LiFe2AgO6 (R32)

LiFe2AgO6 was derived from LiOs2AgO6 (R32; itself made from LiOsO3 by substitution) by replacing Os by Fe.

How was it computed?
VASP relaxed the cell in PBEsol, with PBE PAW potentials (Li_sv, O, Fe, Ag), a 520 eV cutoff, Gaussian smearing of 0.1 eV. That geometry also served for SCAN (VASP). A copy was also relaxed with the machine-learned potential PET-OMat-S.

Computing times, on virtual CPUs of a shared server
Method | k-points | One run
PBEsol (VASP) | 8×8×8 | 3.7 min on 4 CPUs
SCAN (VASP) | 8×8×8 | 10 min on 4 CPUs
PET-OMat-S | n/a | under 1 s on 1 CPU
One run is the wall time to compute the 10-atom cell from scratch, at fixed geometry with those k-points, plus any analysis of its bands, orbitals and charges, which differs between methods.

A machine-learned potential finds that this structure, once disturbed, distorts and gains at least 91 meV per atom. The density of states is a broadened average over interpolated bands, and can be 20% or more from the value at the Fermi level itself. The orbitals' densities at the program's own Fermi level add up to more than the PBEsol density of states. Two such values in three are over 10% too low, and some by half. PBEsol often misses the gap of magnetic compounds like this one. Bulk LiFe2AgO6 was computed with parallel spins. At its relaxed geometry under PBEsol, the lower of two antiparallel starts ends within 15 meV per magnetic atom, so the true order is left open.

Where are the atoms?
Trigonal, R32 (No. 155, hexagonal axes), with a = 5.088 Å, c = 12.495 Å
Li 3a (0, 0, 0)
O 9e (0, 0.4143, 1/2), 9d (0, 0.6034, 0)
Ag 3b (0, 0, 1/2)
Fe 6c (0, 0, 0.2514)

What is known of its stability?
At 0 K, PET-OMat-S finds it unstable, with imaginary vibration at the zone centre (down to 121i cm⁻¹).

What does the calculation predict?
Formation energy (eV/atom): PBEsol gives −1.001
Spin moment per atom (μB): PBEsol gives 0.57, SCAN gives 0.60
Volume per atom (Å³): PBEsol gives 9.34, PET-OMat-S gives 10.50
Density of states at E_F (states/eV per atom): PBEsol gives 0.49, SCAN gives 0.37

It has no band gap in PBEsol, and the states at the Fermi level are mainly O p, Fe d and Ag d.